Orthorhombic HfZr2In from first principles

HfZr2In was built from HfZr2Al (Pmm2; itself made from HfZr by substitution) by replacing Al by Tl, then replacing Tl by In.

The DFT code relaxed the cell in PBEsol, with the DFT code's soft PAW datasets, plane waves to 420 eV, Gaussian smearing of 0.1 eV. A copy was also relaxed with the machine-learned potential PET-OMat-S and r2SCAN.

Computing times, on virtual CPUs of a shared Intel Xeon (Granite Rapids) server
Method | k-points | One run
PBEsol | 12×7×7 | 88 s on 1 CPU
r2SCAN | 12×7×7 | 1.7 min on 1 CPU
PET-OMat-S | n/a | under 1 s on 1 CPU
One run is the wall time to compute the 4-atom cell from scratch, at fixed geometry with those k-points, plus any analysis of its bands, orbitals and charges, which differs between methods.

The density of states is a broadened average over interpolated bands, and can be 20% or more from the value at the Fermi level itself. The Fermi velocity is from interpolated bands, which at times puts it 10 to 20% too low.

Property | PBEsol | PET-OMat-S | r2SCAN
Formation energy (eV/atom) | −0.154 | −0.098 | −0.163
Volume per atom (Å³) | 21.70 | 22.64 | 22.51
Bulk modulus (GPa) | 102 | 91 | 98
Density of states at E_F (states/eV per atom) | 0.94 | n/a | 0.87
Shear modulus (GPa) | 27 | 27 | 35
Debye temperature from elasticity (K) | 206 | 209 | 235
Highest phonon at Γ (cm⁻¹) | 174 | 164 | 167
Mean Fermi velocity (10⁵ m/s) | 2.5 | n/a | 2.5

It has no band gap in PBEsol, and the states at the Fermi level are mainly Zr d and Hf d.

At 0 K, PBEsol finds no imaginary vibration at the zone centre.

{"space_group": "Pmm2 (No. 25)", "abc_angstrom": [3.123, 5.14, 5.408], "angles": [90, 90, 90], "sites": [["In", "1b", 0, 0.5, 0.6627], ["Zr", "1a", 0, 0, 0.0092], ["Zr", "1c", 0.5, 0, 0.5062], ["Hf", "1d", 0.5, 0.5, 0.1552]]}